Relaxed structures: ZnWO4

In ZnWO4, one Zn atom in 4 was replaced by Si, Fe or Sn. All runs used one cell of 24 atoms, in which the atoms and the lattice relaxed.

Si substituting for Zn in ZnWO4 (P2/c), 1 in 4, spin-polarized, relaxed in HSE06:
24
Lattice="-4.5243 0 -4.9274 4.6178 0 -4.9199 4.571 -5.625 0.0038" pbc="T T T"
W 2.367 -3.789 -8.615
Zn 0.05 -0.92 -8.559
O 3.373 -2.183 -7.692
O 3.666 -4.894 -7.631
O 1.321 -3.359 -7.127
O 1.14 -0.596 -6.811
Si 4.629 -4.64 -6.151
W 2.358 -1.786 -6.173
O -1.023 -0.596 -5.499
O 3.464 -3.592 -5.387
O 3.489 -0.724 -5.338
O -1.204 -3.359 -5.182
O 5.593 -4.894 -4.67
O 1.392 -2.284 -4.643
O 5.886 -2.183 -4.609
O 1.111 -4.948 -4.513
Zn 0.067 -0.92 -3.75
W 2.321 -3.889 -3.691
O 3.53 -4.948 -2.869
O 3.249 -2.284 -2.738
O 1.177 -3.592 -1.995
O 1.152 -0.724 -2.043
Zn 4.583 -4.61 -1.227
W 2.283 -1.786 -1.209

Si substituting for Zn in ZnWO4 (P2/c), 1 in 4, spin-polarized, relaxed in PBEsol:
24
Lattice="-4.509 0 -4.9316 4.5961 0 -4.9183 4.5526 -5.5772 0.0066" pbc="T T T"
W 2.352 -3.745 -8.615
Zn 0.081 -0.941 -8.572
O 3.629 -4.826 -7.669
O 3.325 -2.173 -7.725
O 1.302 -3.352 -7.08
O 1.11 -0.541 -6.802
Si 4.607 -4.69 -6.15
W 2.339 -1.792 -6.14
O -1.001 -0.541 -5.511
O 3.45 -3.541 -5.363
O 3.492 -0.689 -5.335
O -1.193 -3.352 -5.232
O 5.585 -4.826 -4.63
O 1.323 -2.245 -4.598
O 5.889 -2.173 -4.574
O 1.118 -4.925 -4.481
W 2.309 -3.823 -3.69
Zn 0.028 -0.941 -3.741
O 3.5 -4.925 -2.9
O 3.295 -2.245 -2.783
O 1.168 -3.541 -2.018
O 1.125 -0.689 -2.046
Zn 4.563 -4.619 -1.225
W 2.278 -1.792 -1.24

Si substituting for Zn in ZnWO4 (P2/c), 1 in 4, spin-polarized, relaxed in r2SCAN:
24
Lattice="-4.5281 0 -4.9454 4.5951 0 -4.9134 4.5616 -5.5941 0.016" pbc="T T T"
W 2.339 -3.783 -8.618
Zn 0.034 -0.931 -8.572
O 3.343 -2.171 -7.706
O 3.633 -4.868 -7.644
O 1.291 -3.347 -7.119
O 1.108 -0.566 -6.817
W 2.341 -1.773 -6.166
Si 4.603 -4.653 -6.146
O -1.025 -0.566 -5.506
O 3.45 -3.564 -5.384
O 3.474 -0.695 -5.327
O -1.207 -3.347 -5.205
O 5.574 -4.868 -4.648
O 1.356 -2.263 -4.63
O 5.864 -2.171 -4.585
O 1.096 -4.934 -4.51
Zn 0.05 -0.931 -3.751
W 2.306 -3.867 -3.689
O 3.516 -4.934 -2.868
O 3.255 -2.263 -2.748
O 1.138 -0.695 -2.051
O 1.162 -3.564 -1.994
Zn 4.57 -4.603 -1.216
W 2.271 -1.773 -1.212

Si substituting for Zn in ZnWO4 (P2/c), 1 in 4, spin-polarized, relaxed in r2SCAN+rVV10:
24
Lattice="-4.5181 0 -4.9406 4.576 0 -4.9005 4.547 -5.5675 0.0201" pbc="T T T"
W 2.324 -3.77 -8.601
Zn 0.029 -0.932 -8.554
O 3.331 -2.163 -7.691
O 3.614 -4.848 -7.628
O 1.275 -3.328 -7.103
O 1.099 -0.555 -6.805
W 2.332 -1.764 -6.151
Si 4.583 -4.641 -6.131
O -1.026 -0.555 -5.497
O 3.435 -3.54 -5.373
O 3.457 -0.682 -5.308
O -1.202 -3.328 -5.198
O 5.553 -4.848 -4.634
O 1.341 -2.252 -4.618
O 5.836 -2.163 -4.57
O 1.091 -4.919 -4.503
W 2.295 -3.85 -3.68
Zn 0.044 -0.932 -3.747
O 3.5 -4.919 -2.857
O 3.249 -2.252 -2.743
O 1.133 -0.682 -2.052
O 1.155 -3.54 -1.988
Zn 4.554 -4.583 -1.21
W 2.258 -1.764 -1.21

Fe substituting for Zn in ZnWO4 (P2/c), 1 in 4, spin-polarized, relaxed in HSE06:
24
Lattice="-4.6593 0 -4.9279 4.7479 0 -4.9128 4.7036 -5.7436 0.0075" pbc="T T T"
W 2.429 -3.917 -8.607
Zn 0.08 -1.048 -8.622
O 3.607 -5.024 -7.877
O 3.429 -2.263 -7.682
O 1.409 -3.473 -7.065
O 1.21 -0.728 -6.886
Fe 4.759 -4.764 -6.143
W 2.408 -1.828 -6.144
O -1.1 -0.728 -5.415
O 3.595 -0.728 -5.409
O -1.299 -3.473 -5.236
O 3.4 -3.467 -5.229
O 1.384 -2.258 -4.605
O 6.089 -2.263 -4.604
O 1.196 -5.006 -4.429
O 5.911 -5.024 -4.409
W 2.385 -3.909 -3.687
Zn 0.03 -1.048 -3.679
O 3.574 -5.006 -2.944
O 3.386 -2.258 -2.768
O 1.37 -3.467 -2.144
O 1.175 -0.728 -1.964
Zn 4.715 -4.684 -1.223
W 2.362 -1.828 -1.23

Fe substituting for Zn in ZnWO4 (P2/c), 1 in 4, spin-polarized, relaxed in PBEsol:
24
Lattice="-4.6173 0 -4.9237 4.6948 0 -4.8989 4.656 -5.6997 0.0124" pbc="T T T"
W 2.396 -3.879 -8.589
Zn 0.07 -1.006 -8.597
O 3.583 -4.989 -7.813
O 3.399 -2.239 -7.684
O 1.365 -3.444 -7.039
O 1.173 -0.689 -6.867
Fe 4.704 -4.749 -6.127
W 2.378 -1.818 -6.131
O -1.076 -0.689 -5.411
O 3.569 -0.706 -5.377
O 3.385 -3.466 -5.245
O -1.268 -3.444 -5.24
O 1.353 -2.248 -4.579
O 6.01 -2.239 -4.57
O 1.161 -4.995 -4.429
O 5.826 -4.989 -4.44
W 2.357 -3.882 -3.677
Zn 0.027 -1.006 -3.681
O 3.553 -4.995 -2.926
O 3.361 -2.248 -2.776
O 1.329 -3.466 -2.109
O 1.145 -0.706 -1.978
Zn 4.666 -4.685 -1.215
W 2.336 -1.818 -1.224

Fe substituting for Zn in ZnWO4 (P2/c), 1 in 4, spin-polarized, relaxed in r2SCAN:
24
Lattice="-4.6381 0 -4.938 4.7108 0 -4.9083 4.6745 -5.7164 0.0149" pbc="T T T"
W 2.401 -3.902 -8.608
Zn 0.065 -1.019 -8.625
O 3.582 -5.011 -7.853
O 3.408 -2.247 -7.69
O 1.374 -3.459 -7.06
O 1.18 -0.703 -6.89
Fe 4.72 -4.751 -6.139
W 2.383 -1.815 -6.145
O -1.09 -0.703 -5.418
O 3.574 -0.709 -5.397
O -1.283 -3.459 -5.248
O 3.389 -3.465 -5.239
O 1.358 -2.247 -4.598
O 6.032 -2.247 -4.588
O 1.171 -5.004 -4.436
O 5.857 -5.011 -4.425
W 2.364 -3.898 -3.685
Zn 0.026 -1.019 -3.683
O 3.558 -5.004 -2.934
O 3.371 -2.247 -2.771
O 1.34 -3.465 -2.131
O 1.155 -0.709 -1.973
Zn 4.684 -4.686 -1.216
W 2.346 -1.815 -1.225

Fe substituting for Zn in ZnWO4 (P2/c), 1 in 4, spin-polarized, relaxed in r2SCAN+rVV10:
24
Lattice="-4.6232 0 -4.9281 4.6892 0 -4.8924 4.6562 -5.6913 0.0179" pbc="T T T"
W 2.386 -3.888 -8.584
Zn 0.059 -1.011 -8.602
O 3.565 -4.998 -7.826
O 3.395 -2.24 -7.67
O 1.358 -3.442 -7.039
O 1.169 -0.692 -6.874
Fe 4.697 -4.729 -6.12
W 2.37 -1.804 -6.128
O -1.087 -0.692 -5.402
O 3.558 -0.697 -5.378
O -1.276 -3.442 -5.237
O 3.378 -3.448 -5.226
O 1.345 -2.24 -4.584
O 6 -2.24 -4.57
O 1.162 -4.99 -4.425
O 5.83 -4.998 -4.414
W 2.353 -3.883 -3.674
Zn 0.024 -1.011 -3.673
O 3.544 -4.99 -2.922
O 3.361 -2.24 -2.764
O 1.328 -3.448 -2.122
O 1.148 -0.697 -1.969
Zn 4.664 -4.67 -1.21
W 2.336 -1.804 -1.22

Sn substituting for Zn in ZnWO4 (P2/c), 1 in 4, relaxed in HSE06:
24
Lattice="-4.7182 0 -4.9454 4.9239 0 -5.0354 4.821 -5.8844 -0.045" pbc="T T T"
W 2.59 -3.993 -8.756
Zn 0.137 -1.173 -8.834
O 3.809 -5.179 -8.242
O 3.638 -2.415 -7.789
O 1.383 -0.875 -7.18
O 1.614 -3.602 -7.141
Sn 4.95 -4.799 -6.283
W 2.527 -1.892 -6.282
O 3.732 -0.767 -5.594
O -1.357 -3.602 -5.335
O -1.126 -0.875 -5.296
O 3.532 -3.428 -5.241
O 6.261 -2.415 -4.777
O 1.477 -2.241 -4.742
O 1.318 -5.013 -4.545
O 6.09 -5.179 -4.324
W 2.488 -3.928 -3.765
Zn 0.12 -1.173 -3.642
O 3.657 -5.013 -2.985
O 3.499 -2.241 -2.789
O 1.443 -3.428 -2.289
O 1.243 -0.767 -1.936
Zn 4.847 -4.723 -1.293
W 2.448 -1.892 -1.248

Sn substituting for Zn in ZnWO4 (P2/c), 1 in 4, relaxed in PBEsol:
24
Lattice="-4.687 0 -4.9592 4.8807 0 -5.0393 4.7839 -5.7824 -0.0401" pbc="T T T"
Zn 0.147 -1.083 -8.857
W 2.561 -3.908 -8.769
O 3.787 -5.116 -8.222
O 3.606 -2.351 -7.808
O 1.324 -0.813 -7.158
O 1.573 -3.545 -7.147
Sn 4.905 -4.767 -6.289
W 2.494 -1.859 -6.274
O 3.716 -0.718 -5.597
O -1.331 -3.545 -5.352
O 3.502 -3.393 -5.269
O -1.082 -0.813 -5.34
O 6.204 -2.351 -4.771
O 1.448 -2.207 -4.721
O 1.271 -4.978 -4.539
O 6.023 -5.116 -4.356
W 2.465 -3.878 -3.769
Zn 0.095 -1.083 -3.641
O 3.658 -4.978 -3
O 3.481 -2.207 -2.818
O 1.427 -3.393 -2.27
O 1.213 -0.718 -1.942
Zn 4.808 -4.709 -1.29
W 2.435 -1.859 -1.265

Sn substituting for Zn in ZnWO4 (P2/c), 1 in 4, relaxed in r2SCAN:
24
Lattice="-4.6954 0 -4.9672 4.886 0 -5.0443 4.7907 -5.7972 -0.0385" pbc="T T T"
Zn 0.142 -1.1 -8.864
W 2.562 -3.925 -8.779
O 3.784 -5.124 -8.224
O 3.608 -2.355 -7.812
O 1.571 -3.552 -7.161
O 1.334 -0.814 -7.166
Sn 4.91 -4.763 -6.296
W 2.496 -1.857 -6.283
O 3.713 -0.724 -5.599
O -1.332 -3.552 -5.353
O 3.507 -3.405 -5.268
O -1.096 -0.814 -5.348
O 6.212 -2.355 -4.779
O 1.447 -2.214 -4.736
O 1.279 -4.992 -4.545
O 6.036 -5.124 -4.368
W 2.467 -3.897 -3.774
Zn 0.097 -1.1 -3.65
O 3.655 -4.992 -3.002
O 3.487 -2.214 -2.811
O 1.427 -3.405 -2.279
O 1.221 -0.724 -1.948
Zn 4.814 -4.71 -1.29
W 2.438 -1.857 -1.264

Sn substituting for Zn in ZnWO4 (P2/c), 1 in 4, relaxed in r2SCAN+rVV10:
24
Lattice="-4.6758 0 -4.958 4.8642 0 -5.0335 4.77 -5.749 -0.0377" pbc="T T T"
W 2.55 -3.891 -8.761
Zn 0.146 -1.078 -8.849
O 3.769 -5.092 -8.191
O 3.594 -2.333 -7.795
O 1.553 -3.52 -7.148
O 1.319 -0.786 -7.143
Sn 4.888 -4.727 -6.282
W 2.481 -1.838 -6.266
O 3.698 -0.705 -5.584
O -1.317 -3.52 -5.342
O 3.496 -3.383 -5.262
O -1.083 -0.786 -5.347
O 6.181 -2.333 -4.77
O 1.433 -2.203 -4.721
O 1.265 -4.97 -4.532
O 6.006 -5.092 -4.374
W 2.456 -3.874 -3.766
Zn 0.09 -1.078 -3.64
O 3.646 -4.97 -2.999
O 3.478 -2.203 -2.811
O 1.416 -3.383 -2.27
O 1.214 -0.705 -1.947
Zn 4.794 -4.679 -1.287
W 2.431 -1.838 -1.266
